Relaxed structures: InZnVF6

In InZnVF6, the spins of the V atoms were started parallel, alternating in sign from one plane of V to the next, or absent. Indices refer to the conventional cell of the ordered crystal (P312). On the hexagonal axes of the simpler crystal in which V and Zn aren't told apart, (0001) is of the type {0001} and (10-10) is of the type {10-10}. The atoms, the lattice and the sizes of the moments relaxed in each state.

InZnVF6 (P312), spins ferromagnetic, relaxed in r2SCAN (VASP):
{"group": "P312", "cell": {"a": 5.356, "c": 5.803}, "sites": [["F", "6l", 0.0378, 0.3211, 0.1861], ["In", "1f", "2/3", "1/3", 0.5], ["V", "1a", 0, 0, 0], ["Zn", "1c", "1/3", "2/3", 0]]}

InZnVF6 (P312), spins ferromagnetic, relaxed in PBEsol (Quantum ESPRESSO):
{"group": "P312", "cell": {"a": 5.349, "c": 5.772}, "sites": [["F", "6l", 0.0362, 0.3188, 0.1862], ["In", "1f", "2/3", "1/3", 0.5], ["V", "1a", 0, 0, 0], ["Zn", "1c", "1/3", "2/3", 0]]}

InZnVF6 (P312), spins ferromagnetic, relaxed in LDA (SIESTA):
{"group": "P312", "cell": {"a": 5.251, "c": 5.441}, "sites": [["F", "6l", 0.0378, 0.3207, 0.197], ["In", "1f", "2/3", "1/3", 0.5], ["V", "1a", 0, 0, 0], ["Zn", "1c", "1/3", "2/3", 0]]}

InZnVF6 (P312), spins alternating (0001) planes, relaxed in r2SCAN (VASP):
{"group": "P312", "cell": {"a": 5.356, "c": 5.817}, "sites": [["F", "6l", 0.0498, 0.3456, 0.8144], ["In", "1f", "2/3", "1/3", 0.5], ["V", "1c", "1/3", "2/3", 0], ["Zn", "1a", 0, 0, 0]]}

InZnVF6 (P312), spins alternating (0001) planes, relaxed in PBEsol (Quantum ESPRESSO):
{"group": "P312", "cell": {"a": 5.35, "c": 5.781}, "sites": [["F", "6l", 0.3479, 0.0506, 0.1857], ["In", "1d", "1/3", "2/3", 0.5], ["V", "1e", "2/3", "1/3", 0], ["Zn", "1a", 0, 0, 0]]}

InZnVF6 (started in P312), spins alternating (10-10) planes, relaxed in r2SCAN (VASP):
{"group": "C2", "cell": {"a": 5.355, "b": 9.275, "c": 5.817, "beta": 90.04}, "sites": [["F", "4c", 0.1225, 0.1728, 0.1862], ["F", "4c", 0.1799, 0.475, 0.1858], ["F", "4c", 0.198, 0.852, 0.1853], ["In", "2b", 0, 0.6666, 0.5], ["V", "2a", 0, 0.3334, 0], ["Zn", "2a", 0, 0.0003, 0]]}

InZnVF6 (started in P312), spins alternating (10-10) planes, relaxed in PBEsol (Quantum ESPRESSO):
{"group": "C2", "cell": {"a": 5.35, "b": 9.269, "c": 5.776, "beta": 90.01}, "sites": [["F", "4c", 0.1229, 0.1739, 0.1863], ["F", "4c", 0.1782, 0.4745, 0.1863], ["F", "4c", 0.1995, 0.8515, 0.1857], ["In", "2b", 0, 0.6667, 0.5], ["V", "2a", 0, 0.3334, 0], ["Zn", "2a", 0, 0.0002, 0]]}

InZnVF6 (started in P312), spins alternating (10-11) planes, relaxed in r2SCAN (VASP):
{"group": "C2", "cell": {"a": 5.358, "b": 9.274, "c": 5.818, "beta": 90.06}, "sites": [["F", "4c", 0.1226, 0.1728, 0.1859], ["F", "4c", 0.1799, 0.4752, 0.1857], ["F", "4c", 0.1984, 0.8521, 0.1854], ["In", "2b", 0, 0.6664, 0.5], ["V", "2a", 0, 0.3334, 0], ["Zn", "2a", 0, 0.9999, 0]]}

InZnVF6 (started in P312), spins alternating (10-11) planes, relaxed in PBEsol (Quantum ESPRESSO):
{"group": "C2", "cell": {"a": 5.348, "b": 9.271, "c": 5.779, "beta": 90.03}, "sites": [["F", "4c", 0.1228, 0.8261, 0.8137], ["F", "4c", 0.1779, 0.5255, 0.8138], ["F", "4c", 0.1994, 0.1484, 0.8143], ["In", "2b", 0, 0.3337, 0.5], ["V", "2a", 0, 0.6666, 0], ["Zn", "2a", 0, 0.9997, 0]]}

InZnVF6 (P312), no spin, relaxed in r2SCAN (VASP):
{"group": "P312", "cell": {"a": 5.352, "c": 5.836}, "sites": [["F", "6l", 0.0363, 0.3195, 0.184], ["In", "1f", "2/3", "1/3", 0.5], ["V", "1a", 0, 0, 0], ["Zn", "1c", "1/3", "2/3", 0]]}

InZnVF6 (P312), no spin, relaxed in PBEsol (Quantum ESPRESSO):
{"group": "P312", "cell": {"a": 5.354, "c": 5.77}, "sites": [["F", "6l", 0.0346, 0.3169, 0.185], ["In", "1f", "2/3", "1/3", 0.5], ["V", "1a", 0, 0, 0], ["Zn", "1c", "1/3", "2/3", 0]]}

InZnVF6 (P312), no spin, relaxed in LDA (SIESTA):
{"group": "P312", "cell": {"a": 5.264, "c": 5.436}, "sites": [["F", "6l", 0.0349, 0.3187, 0.1942], ["In", "1f", "2/3", "1/3", 0.5], ["V", "1a", 0, 0, 0], ["Zn", "1c", "1/3", "2/3", 0]]}
